Monoclinic Ag2AlGaAs2Cl2 from first principles

This crystal was derived from AgAlAsI (I212121; itself made from CuAlSe2 by substitution) by replacing 50% of the Al by Ga in an ordered pattern, then replacing I by Cl.

The geometry is from r2SCAN (our DFT code, 500 eV cutoff) under symmetry constraints. Single-point runs followed with the hybrid HSE06@PBE (GPAW). Values from PBEsol (our DFT code) and the machine-learned potential PET-MAD-S 1.6 follow a separate relaxation.

Computing times, on virtual CPUs of a shared Intel Xeon (Granite Rapids) server
Method | k-points | One run
r2SCAN (our DFT code) | 5×5×5 | 3 min on 1 CPU
r2SCAN (VASP) | 5×5×5 | not given
PBEsol (our DFT code) | 5×5×5 | 98 s on 1 CPU
SCAN (VASP) | 5×5×5 | not given
HSE06@PBE (GPAW) | 3×3×3 | not given
PET-MAD-S 1.6 | n/a | under 1 s on 1 CPU
One run is the wall time to compute the 8-atom cell from scratch, at fixed geometry with those k-points, plus any analysis of its bands, orbitals and charges, which differs between methods.

The crystal is monoclinic (C2). Its primitive cell in extended XYZ format, in Å:
8
Lattice="-3.2089 3.0076 5.2588 3.2089 -3.0076 5.2588 3.194 2.9974 -5.2588" pbc="T T T"
Ga -0.004 1.501 0.811
Al 3.198 1.496 -1.265
As 4.695 0.112 0.006
As 1.7 2.88 0.006
Ag -0.004 1.501 6.502
Ag 3.198 1.496 4.394
Cl -1.101 3.059 2.662
Cl 1.093 -0.057 2.662

Al has 2 As at 2.40 and 2 Cl at 2.25 Å.

Property | r2SCAN | HSE06@PBE | PBEsol | PET-MAD-S 1.6
Band gap (eV) | 1.37 | 1.74 | 0.83 | n/a
Formation energy (eV/atom) | −0.476 | n/a | −0.323 | −0.475
Volume per atom (Å³) | 25.27 | n/a | 24.59 | 25.37
Harmonic-mean electron mass (m_e) | 0.189 | n/a | 0.149 | n/a

In r2SCAN the gap is indirect.

At 0 K, r2SCAN finds no imaginary vibration at the zone centre, though PBEsol finds a vibration that is very soft or unstable.